Relaxed structures: Sr2Ca2Sb2S

In Sr2Ca2Sb2S, every S atom was replaced by Se or Te. Each began in the structure of Sr2Ca2Sb2S, and the atoms and the lattice relaxed within its symmetry.

Sr2Ca2Sb2S (I4/mmm), unstable to distortion according to a learned potential, relaxed in BEEF-vdW (VASP):
{"group": "I4/mmm", "cell": {"a": 5.229, "c": 17.335}, "sites": [["Ca", "4c", 0, 0.5, 0], ["S", "2a", 0, 0, 0], ["Sb", "4e", 0, 0, 0.3686], ["Sr", "4e", 0, 0, 0.1753]]}

Sr2Ca2Sb2S (I4/mmm), unstable to distortion according to a learned potential, relaxed in rSCAN (VASP):
{"group": "I4/mmm", "cell": {"a": 5.192, "c": 17.192}, "sites": [["Ca", "4c", 0, 0.5, 0], ["S", "2a", 0, 0, 0], ["Sb", "4e", 0, 0, 0.3691], ["Sr", "4e", 0, 0, 0.1749]]}

Sr2Ca2Sb2Se (I4/mmm), unstable to distortion according to a learned potential, relaxed in BEEF-vdW (VASP):
{"group": "I4/mmm", "cell": {"a": 5.372, "c": 17.417}, "sites": [["Ca", "4c", 0, 0.5, 0], ["Sb", "4e", 0, 0, 0.3697], ["Se", "2a", 0, 0, 0], ["Sr", "4e", 0, 0, 0.179]]}

Sr2Ca2Sb2Se (I4/mmm), unstable to distortion according to a learned potential, relaxed in rSCAN (VASP):
{"group": "I4/mmm", "cell": {"a": 5.324, "c": 17.274}, "sites": [["Ca", "4c", 0, 0.5, 0], ["Sb", "4e", 0, 0, 0.3701], ["Se", "2a", 0, 0, 0], ["Sr", "4e", 0, 0, 0.1784]]}

Sr2Ca2Sb2Te (I4/mmm), unstable to distortion according to a learned potential, relaxed in BEEF-vdW (VASP):
{"group": "I4/mmm", "cell": {"a": 5.651, "c": 17.546}, "sites": [["Ca", "4c", 0, 0.5, 0], ["Sb", "4e", 0, 0, 0.3726], ["Sr", "4e", 0, 0, 0.1861], ["Te", "2a", 0, 0, 0]]}

Sr2Ca2Sb2Te (I4/mmm), unstable to distortion according to a learned potential, relaxed in rSCAN (VASP):
{"group": "I4/mmm", "cell": {"a": 5.606, "c": 17.41}, "sites": [["Ca", "4c", 0, 0.5, 0], ["Sb", "4e", 0, 0, 0.3728], ["Sr", "4e", 0, 0, 0.1854], ["Te", "2a", 0, 0, 0]]}

Sr2Ca2Sb2Se (I4/mmm), held on the lattice of Sr2Ca2Sb2S, relaxed in HSE06 (VASP):
{"group": "I4/mmm", "cell": {"a": 5.19, "c": 17.164}, "sites": [["Ca", "4c", 0, 0.5, 0], ["Sb", "4e", 0, 0, 0.3695], ["Se", "2a", 0, 0, 0], ["Sr", "4e", 0, 0, 0.1783]]}

Sr2Ca2Sb2Se (I4/mmm), held on the lattice of Sr2Ca2Sb2S, relaxed in PBEsol (VASP):
{"group": "I4/mmm", "cell": {"a": 5.134, "c": 16.98}, "sites": [["Ca", "4c", 0, 0.5, 0], ["Sb", "4e", 0, 0, 0.3701], ["Se", "2a", 0, 0, 0], ["Sr", "4e", 0, 0, 0.1782]]}

Sr2Ca2Sb2Se (I4/mmm), held on the lattice of Sr2Ca2Sb2S, relaxed in r2SCAN (VASP):
{"group": "I4/mmm", "cell": {"a": 5.194, "c": 17.193}, "sites": [["Ca", "4c", 0, 0.5, 0], ["Sb", "4e", 0, 0, 0.3694], ["Se", "2a", 0, 0, 0], ["Sr", "4e", 0, 0, 0.1782]]}

Sr2Ca2Sb2Se (I4/mmm), held on the lattice of Sr2Ca2Sb2S, relaxed in BEEF-vdW (VASP):
{"group": "I4/mmm", "cell": {"a": 5.229, "c": 17.335}, "sites": [["Ca", "4c", 0, 0.5, 0], ["Sb", "4e", 0, 0, 0.369], ["Se", "2a", 0, 0, 0], ["Sr", "4e", 0, 0, 0.1785]]}

Sr2Ca2Sb2Se (I4/mmm), held on the lattice of Sr2Ca2Sb2S, relaxed in rSCAN (VASP):
{"group": "I4/mmm", "cell": {"a": 5.191, "c": 17.188}, "sites": [["Ca", "4c", 0, 0.5, 0], ["Sb", "4e", 0, 0, 0.3694], ["Se", "2a", 0, 0, 0], ["Sr", "4e", 0, 0, 0.1781]]}
